Relaxed structures: Au8Al

Films of Au8Al with (100) faces were cut to different thicknesses. Each has the bulk's composition, and bare surfaces. Indices refer to the conventional cell of the ordered crystal (C2/m). On the cubic axes of the simpler crystal in which Al and Au aren't told apart, (100) is of the type {110}. The in-plane lattice was held at the bulk's, and all atoms relaxed.

Au8Al (C2/m), relaxed in PBEsol:
{"group": "C2/m", "cell": {"a": 9.613, "b": 8.791, "c": 3.896, "beta": 113.55}, "sites": [["Al", "2a", 0, 0, 0], ["Au", "4g", 0, 0.3306, 0], ["Au", "4i", 0.1694, 0.5, 0.6701], ["Au", "8j", 0.1608, 0.161, 0.6607]]}

The (100) surface of Au8Al (C2/m), 4.4 Å film, relaxed in PBEsol:
9
Lattice="3.8995 0 0 0 8.7828 0 0 0 15.9835" pbc="T T F"
Au 0.027 0 6.592
Au 0.027 3.025 6.588
Au 0.027 5.758 6.588
Au 1.976 1.496 7.992
Al 1.976 4.391 7.992
Au 1.976 7.287 7.992
Au 0.027 0 9.391
Au 0.027 3.025 9.395
Au 0.027 5.758 9.395

The (100) surface of Au8Al (C2/m), 4.4 Å film, relaxed in r2SCAN:
9
Lattice="3.866 0 0 0 9.0439 0 0 0 15.9835" pbc="T T F"
Au 0.026 0 6.584
Au 0.026 3.147 6.583
Au 0.026 5.897 6.583
Au 1.959 1.551 7.992
Al 1.959 4.522 7.992
Au 1.959 7.492 7.992
Au 0.026 0 9.4
Au 0.026 3.147 9.401
Au 0.026 5.897 9.401

The (100) surface of Au8Al (C2/m), 8.8 Å film, relaxed in PBEsol:
18
Lattice="3.8995 0 0 0 8.7828 0 0 0 20.3888" pbc="T T F"
Au 0.04 3.023 6.622
Au 0.04 5.76 6.622
Au 0.04 0 6.696
Al 1.989 4.391 7.815
Au 1.989 1.512 7.938
Au 1.989 7.271 7.938
Au 0.04 2.958 9.458
Au 0.04 5.825 9.458
Au 0.04 0 9.564
Au 1.99 4.391 10.825
Au 1.989 1.434 10.931
Au 1.989 7.349 10.931
Au 0.04 2.879 12.451
Au 0.04 5.904 12.451
Al 0.04 0 12.574
Au 1.99 4.391 13.693
Au 1.99 1.369 13.767
Au 1.99 7.414 13.767

The (100) surface of Au8Al (C2/m), 8.8 Å film, relaxed in r2SCAN:
18
Lattice="3.866 0 0 0 9.0439 0 0 0 20.3888" pbc="T T F"
Au 0.039 3.155 6.606
Au 0.039 5.889 6.606
Au 0.039 0 6.696
Al 1.972 4.522 7.843
Au 1.972 1.576 7.898
Au 1.972 7.468 7.898
Au 0.039 3.052 9.453
Au 0.039 5.992 9.453
Au 0.039 0 9.567
Au 1.972 4.522 10.822
Au 1.972 1.47 10.936
Au 1.972 7.574 10.936
Al 0.039 0 12.545
Au 0.039 2.946 12.491
Au 0.039 6.098 12.491
Au 1.972 4.522 13.693
Au 1.972 1.367 13.783
Au 1.972 7.677 13.783

The (100) surface of Au8Al (C2/m), 13.2 Å film, relaxed in PBEsol:
27
Lattice="3.8995 0 0 0 8.7828 0 0 0 24.7942" pbc="T T F"
Au 0.053 3.016 6.598
Au 0.053 5.767 6.598
Au 0.053 0 6.691
Al 2.003 4.391 7.729
Au 2.003 1.525 7.942
Au 2.003 7.258 7.942
Au 0.053 2.97 9.447
Au 0.053 5.813 9.447
Au 0.053 0 9.533
Au 2.003 4.391 10.878
Au 2.003 1.422 10.976
Au 2.003 7.361 10.976
Al 0.053 0 12.397
Au 0.053 2.914 12.397
Au 0.053 5.868 12.397
Au 2.003 1.422 13.818
Au 2.003 7.361 13.818
Au 2.003 4.391 13.917
Au 0.053 0 15.261
Au 0.053 2.97 15.347
Au 0.053 5.813 15.347
Au 2.003 1.525 16.853
Au 2.003 7.258 16.853
Al 2.003 4.391 17.066
Au 0.053 0 18.103
Au 0.053 3.016 18.196
Au 0.053 5.767 18.196

The (100) surface of Au8Al (C2/m), 13.2 Å film, relaxed in r2SCAN:
27
Lattice="3.866 0 0 0 9.0439 0 0 0 24.7942" pbc="T T F"
Au 0.053 3.145 6.564
Au 0.053 5.899 6.564
Au 0.053 0 6.678
Al 1.986 4.522 7.715
Au 1.986 1.591 7.898
Au 1.986 7.453 7.898
Au 0.053 3.071 9.427
Au 0.053 5.973 9.427
Au 0.053 0 9.52
Au 1.986 4.522 10.871
Au 1.986 1.447 10.977
Au 1.986 7.596 10.977
Al 0.053 0 12.397
Au 0.053 3 12.397
Au 0.053 6.044 12.397
Au 1.986 1.447 13.817
Au 1.986 7.596 13.817
Au 1.986 4.522 13.923
Au 0.053 0 15.274
Au 0.053 3.071 15.367
Au 0.053 5.973 15.367
Au 1.986 1.591 16.896
Au 1.986 7.453 16.896
Al 1.986 4.522 17.079
Au 0.053 0 18.116
Au 0.053 3.145 18.23
Au 0.053 5.899 18.23

The (100) surface of Au8Al (C2/m), 17.6 Å film, relaxed in PBEsol:
36
Lattice="3.8995 0 0 0 8.7828 0 0 0 29.1995" pbc="T T F"
Au 0.066 3.019 6.633
Au 0.066 5.764 6.633
Au 0.066 0 6.708
Al 2.015 4.391 7.781
Au 2.015 1.523 7.963
Au 2.015 7.26 7.963
Au 0.066 0 9.542
Au 0.066 2.967 9.47
Au 0.066 5.816 9.47
Au 2.016 4.391 10.881
Au 2.016 1.425 10.979
Au 2.016 7.358 10.979
Al 0.066 0 12.377
Au 0.066 2.913 12.422
Au 0.066 5.87 12.422
Au 2.016 1.409 13.804
Au 2.016 7.373 13.804
Au 2.016 4.391 13.888
Au 0.066 0 15.311
Au 0.066 2.982 15.396
Au 0.066 5.801 15.396
Au 2.016 1.478 16.778
Al 2.016 4.391 16.822
Au 2.016 7.305 16.778
Au 0.067 2.966 18.221
Au 0.067 5.816 18.221
Au 0.067 0 18.319
Au 2.016 1.424 19.729
Au 2.016 4.391 19.658
Au 2.016 7.359 19.729
Au 0.067 2.868 21.236
Au 0.067 5.914 21.236
Al 0.067 0 21.419
Au 2.017 4.391 22.491
Au 2.017 1.373 22.567
Au 2.017 7.41 22.567

The (100) surface of Au8Al (C2/m), 17.6 Å film, relaxed in r2SCAN:
36
Lattice="3.866 0 0 0 9.0439 0 0 0 29.1995" pbc="T T F"
Au 0.065 3.146 6.57
Au 0.065 5.898 6.57
Au 0.065 0 6.676
Al 1.998 4.522 7.721
Au 1.998 1.595 7.899
Au 1.998 7.449 7.899
Au 0.065 3.07 9.434
Au 0.065 5.974 9.434
Au 0.065 0 9.516
Au 1.998 4.522 10.86
Au 1.998 1.455 10.962
Au 1.998 7.589 10.962
Al 0.065 0 12.361
Au 0.066 2.998 12.414
Au 0.066 6.046 12.414
Au 1.999 1.429 13.791
Au 1.999 7.615 13.791
Au 1.999 4.522 13.881
Au 0.066 0 15.318
Au 0.066 3.093 15.409
Au 0.066 5.951 15.409
Au 1.999 1.524 16.786
Al 1.999 4.522 16.839
Au 1.999 7.52 16.786
Au 0.066 3.067 18.238
Au 0.066 5.977 18.238
Au 0.066 0 18.339
Au 1.999 4.522 19.684
Au 1.999 1.452 19.766
Au 1.999 7.592 19.766
Au 0.066 2.927 21.3
Au 0.066 6.117 21.3
Al 0.067 0 21.479
Au 2 4.522 22.523
Au 2 1.376 22.629
Au 2 7.668 22.629
